Relaxed structures: TiMo3S8

One point defect at a time was put into TiMo3S8: S vacancy (site 1 of 4); O interstitial. The perfect cell has 24 atoms. Its lattice was held, and the atoms relaxed.

TiMo3S8 (Pmm2), relaxed in r2SCAN+D3(BJ):
{"group": "Pmm2", "cell": {"a": 3.196, "b": 12.167, "c": 5.575}, "sites": [["Mo", "1a", 0, 0, 0.3337], ["Mo", "1b", 0, 0.5, 0.6604], ["Mo", "1c", 0.5, 0, 0.8336], ["S", "2g", 0, 0.1265, 0.6666], ["S", "2g", 0, 0.3722, 0.3321], ["S", "2h", 0.5, 0.1264, 0.1666], ["S", "2h", 0.5, 0.3755, 0.8306], ["Ti", "1d", 0.5, 0.5, 0.1805]]}

TiMo3S8 (Pmm2), relaxed in rVV10:
{"group": "Pmm2", "cell": {"a": 3.241, "b": 12.254, "c": 5.655}, "sites": [["Mo", "1a", 0, 0, 0.3338], ["Mo", "1b", 0, 0.5, 0.6624], ["Mo", "1c", 0.5, 0, 0.8338], ["S", "2g", 0, 0.1275, 0.6667], ["S", "2g", 0, 0.372, 0.332], ["S", "2h", 0.5, 0.1274, 0.1667], ["S", "2h", 0.5, 0.3743, 0.8308], ["Ti", "1d", 0.5, 0.5, 0.1774]]}

TiMo3S8 (Pmm2), relaxed in r2SCAN+D3(BJ)-ATM:
{"group": "Pmm2", "cell": {"a": 3.201, "b": 12.29, "c": 5.583}, "sites": [["Mo", "1a", 0, 0, 0.3335], ["Mo", "1b", 0, 0.5, 0.6604], ["Mo", "1c", 0.5, 0, 0.8335], ["S", "2g", 0, 0.1252, 0.6665], ["S", "2g", 0, 0.3733, 0.3323], ["S", "2h", 0.5, 0.1252, 0.1664], ["S", "2h", 0.5, 0.3768, 0.8307], ["Ti", "1d", 0.5, 0.5, 0.1808]]}

A neutral S vacancy (site 1 of 4) in TiMo3S8 (Pmm2), 24-atom cell, relaxed in r2SCAN+D3(BJ):
23
Lattice="-6.3925 0 0 3.1963 0 5.5751 0 12.1668 0" pbc="T T T"
Mo -4.794 0.012 0.927
Mo -1.598 0.008 0.928
S -4.794 7.201 0.885
S -1.598 7.642 0.941
S -1.598 4.551 0.967
S -3.197 1.55 1.86
S 0 1.55 1.86
S -3.2 10.635 1.857
S 0.004 10.635 1.857
Mo -3.082 6.087 1.958
Mo -0.115 6.087 1.958
Mo -3.197 0.008 3.716
Mo 0 0.008 3.716
S -3.208 7.71 3.68
S 0.012 7.71 3.68
S -3.215 4.536 3.779
S 0.019 4.536 3.779
Ti -1.598 6.164 4.392
S -1.598 1.55 4.646
S 1.598 1.547 4.648
Ti 1.598 6.117 4.628
S -1.598 10.635 4.65
S 1.598 10.636 4.647

A neutral S vacancy (site 1 of 4) in TiMo3S8 (Pmm2), 24-atom cell, relaxed in rVV10:
23
Lattice="-6.4828 0 0 3.2414 0 5.6546 0 12.254 0" pbc="T T T"
Mo -4.862 0.016 0.945
Mo -1.621 0.011 0.946
S -4.862 7.238 0.894
S -1.621 7.708 0.94
S -1.621 4.566 0.969
S -3.241 1.577 1.891
S 0 1.577 1.891
S -3.245 10.703 1.888
S 0.004 10.703 1.888
Mo -3.12 6.126 1.985
Mo -0.122 6.126 1.985
S -3.255 7.773 3.731
S 0.013 7.773 3.731
Mo -3.242 0.011 3.773
Mo 0 0.011 3.773
S -3.258 4.556 3.827
S 0.017 4.556 3.827
Ti -1.621 6.206 4.449
S -1.621 1.577 4.717
S 1.621 1.573 4.719
Ti 1.621 6.158 4.689
S -1.621 10.703 4.722
S 1.621 10.704 4.718

A neutral S vacancy (site 1 of 4) in TiMo3S8 (Pmm2), 24-atom cell, relaxed in r2SCAN+D3(BJ)-ATM:
23
Lattice="-6.4011 0 0 3.2005 0 5.5832 0 12.2895 0" pbc="T T T"
Mo -4.801 0.011 0.925
Mo -1.6 0.007 0.926
S -4.801 7.255 0.891
S -1.6 7.707 0.946
S -1.6 4.614 0.971
S -3.201 1.55 1.859
S 0 1.55 1.859
S -3.204 10.757 1.857
S 0.003 10.757 1.857
Mo -3.083 6.151 1.966
Mo -0.118 6.151 1.966
Mo -3.201 0.008 3.718
Mo 0 0.008 3.718
S -3.213 7.776 3.689
S 0.012 7.776 3.689
S -3.219 4.599 3.787
S 0.018 4.599 3.787
Ti -1.6 6.227 4.4
S -1.6 1.549 4.65
Ti 1.6 6.18 4.638
S 1.6 1.547 4.651
S -1.6 10.758 4.653
S 1.6 10.758 4.651

A neutral O interstitial in TiMo3S8 (Pmm2), 24-atom cell, relaxed in r2SCAN+D3(BJ):
25
Lattice="-6.3925 0 0 3.1963 0 5.5751 0 12.1668 0" pbc="T T T"
Mo -4.718 0.029 0.899
Mo -1.529 0.03 0.899
S -4.691 7.693 0.921
S -4.759 4.641 1.011
S -1.555 7.753 1.017
S -1.53 4.67 1.109
S -3.125 1.577 1.832
S 0.076 1.559 1.818
S -3.124 10.662 1.838
S 0.073 10.658 1.832
Mo 0.081 6.227 1.862
Mo -3.179 6.201 1.956
S -0.311 4.389 3.249
Mo -3.126 0.039 3.69
Mo 0.07 0.036 3.686
S 0.086 7.661 3.745
S -3.234 4.648 3.798
S -3.063 7.698 3.8
S -1.526 1.576 4.625
S 1.664 1.579 4.62
Ti -1.494 6.04 4.635
S -1.524 10.664 4.616
S 1.667 10.664 4.616
O 0.343 4.813 4.655
Ti 1.672 6.242 4.758

A neutral O interstitial in TiMo3S8 (Pmm2), 24-atom cell, relaxed in rVV10:
25
Lattice="-6.4828 0 0 3.2414 0 5.6546 0 12.254 0" pbc="T T T"
Mo -4.782 0.027 0.91
Mo -1.548 0.03 0.909
S -4.762 7.758 0.938
S -4.828 4.662 1.022
S -1.58 7.823 1.034
S -1.56 4.689 1.119
S 0.081 1.58 1.841
S -3.167 1.599 1.855
Mo 0.076 6.268 1.886
S -3.165 10.726 1.862
S 0.077 10.722 1.856
Mo -3.222 6.247 1.984
S -0.316 4.404 3.302
Mo -3.167 0.039 3.74
Mo 0.075 0.036 3.736
S 0.088 7.722 3.797
S -3.286 4.675 3.855
S -3.108 7.767 3.856
S -1.545 1.597 4.689
S 1.691 1.602 4.683
O 0.348 4.853 4.731
Ti -1.525 6.088 4.706
S -1.543 10.728 4.679
S 1.694 10.729 4.679
Ti 1.698 6.295 4.837

A neutral O interstitial in TiMo3S8 (Pmm2), 24-atom cell, relaxed in r2SCAN+D3(BJ)-ATM:
25
Lattice="-6.4011 0 0 3.2005 0 5.5832 0 12.2895 0" pbc="T T T"
Mo -4.726 0.026 0.901
Mo -1.532 0.027 0.901
S -4.697 7.757 0.921
S -4.765 4.704 1.012
S -1.557 7.819 1.018
S -1.533 4.737 1.113
S -3.13 1.573 1.835
S 0.074 1.558 1.823
S -3.13 10.781 1.841
S 0.072 10.778 1.835
Mo 0.081 6.292 1.864
Mo -3.185 6.266 1.959
S -0.308 4.452 3.253
Mo -3.131 0.035 3.696
Mo 0.07 0.033 3.692
S 0.088 7.725 3.748
S -3.238 4.712 3.803
S -3.064 7.763 3.805
S -1.53 1.573 4.631
S 1.666 1.575 4.627
Ti -1.494 6.101 4.641
S -1.528 10.784 4.624
S 1.669 10.783 4.623
O 0.347 4.878 4.66
Ti 1.676 6.308 4.764
